Relaxed structures: Mo2SSe3

One point defect at a time was put into strained Mo2SSe3: S vacancy; S-on-Mo antisite (next to 3 S and 3 Se); Mo vacancy (next to 6 Se). The perfect cell has 24 atoms. Its lattice was held, and the atoms relaxed.

Mo2SSe3 (P3m1), under -1% of biaxial strain in the (0001) plane, relaxed in PBE+D3(BJ) (VASP):
{"group": "P3m1", "cell": {"a": 3.213, "c": 12.607}, "sites": [["Mo", "1b", "1/3", "2/3", 0.2525], ["Mo", "1c", "2/3", "1/3", 0.7426], ["S", "1b", "1/3", "2/3", 0.6213], ["Se", "1b", "1/3", "2/3", 0.8784], ["Se", "1c", "2/3", "1/3", 0.1178], ["Se", "1c", "2/3", "1/3", 0.3874]]}

A neutral S vacancy in Mo2SSe3 (P3m1), under -1% of biaxial strain in the (0001) plane, 24-atom cell, relaxed in PBE+D3(BJ) (VASP):
{"group": "P3m1", "cell": {"a": 6.426, "c": 12.607}, "sites": [["Mo", "1a", 0, 0, 0.747], ["Mo", "1c", "2/3", "1/3", 0.2584], ["Mo", "3d", 0.0001, 0.5001, 0.7465], ["Mo", "3d", 0.1643, 0.3286, 0.2581], ["S", "3d", 0.5009, 0.0018, 0.3787], ["Se", "1a", 0, 0, 0.1239], ["Se", "1c", "2/3", "1/3", 0.6117], ["Se", "1c", "2/3", "1/3", 0.8812], ["Se", "3d", 0.0049, 0.5025, 0.1233], ["Se", "3d", 0.1663, 0.3326, 0.6117], ["Se", "3d", 0.1668, 0.3335, 0.8815]]}

A neutral S-on-Mo antisite (next to 3 S and 3 Se) in Mo2SSe3 (P3m1), under -1% of biaxial strain in the (0001) plane, 24-atom cell, spin-polarized, relaxed in PBE+D3(BJ) (VASP):
{"group": "P3m1", "cell": {"a": 6.426, "c": 12.607}, "sites": [["Mo", "1b", "1/3", "2/3", 0.7464], ["Mo", "3d", 0.3337, 0.1669, 0.7462], ["Mo", "3d", 0.501, 0.0019, 0.2509], ["S", "1a", 0, 0, 0.3177], ["S", "1b", "1/3", "2/3", 0.3697], ["S", "3d", 0.3527, 0.1764, 0.3812], ["Se", "1a", 0, 0, 0.6115], ["Se", "1a", 0, 0, 0.8805], ["Se", "1b", "1/3", "2/3", 0.1173], ["Se", "3d", 0, 0.5, 0.8812], ["Se", "3d", 0.0007, 0.5004, 0.6116], ["Se", "3d", 0.3344, 0.1672, 0.1145]]}

A neutral Mo vacancy (next to 6 Se) in Mo2SSe3 (P3m1), under -1% of biaxial strain in the (0001) plane, 24-atom cell, relaxed in PBE+D3(BJ) (VASP):
{"group": "P3m1", "cell": {"a": 6.426, "c": 12.607}, "sites": [["Mo", "1c", "2/3", "1/3", 0.2578], ["Mo", "3d", 0.1667, 0.3334, 0.2575], ["Mo", "3d", 0.5026, 0.0052, 0.7469], ["S", "1a", 0, 0, 0.3785], ["S", "3d", 0.0005, 0.5002, 0.3791], ["Se", "1a", 0, 0, 0.1218], ["Se", "1c", "2/3", "1/3", 0.6108], ["Se", "1c", "2/3", "1/3", 0.8828], ["Se", "3d", 0, 0.5, 0.1216], ["Se", "3d", 0.1591, 0.3182, 0.6166], ["Se", "3d", 0.1604, 0.3207, 0.8785]]}
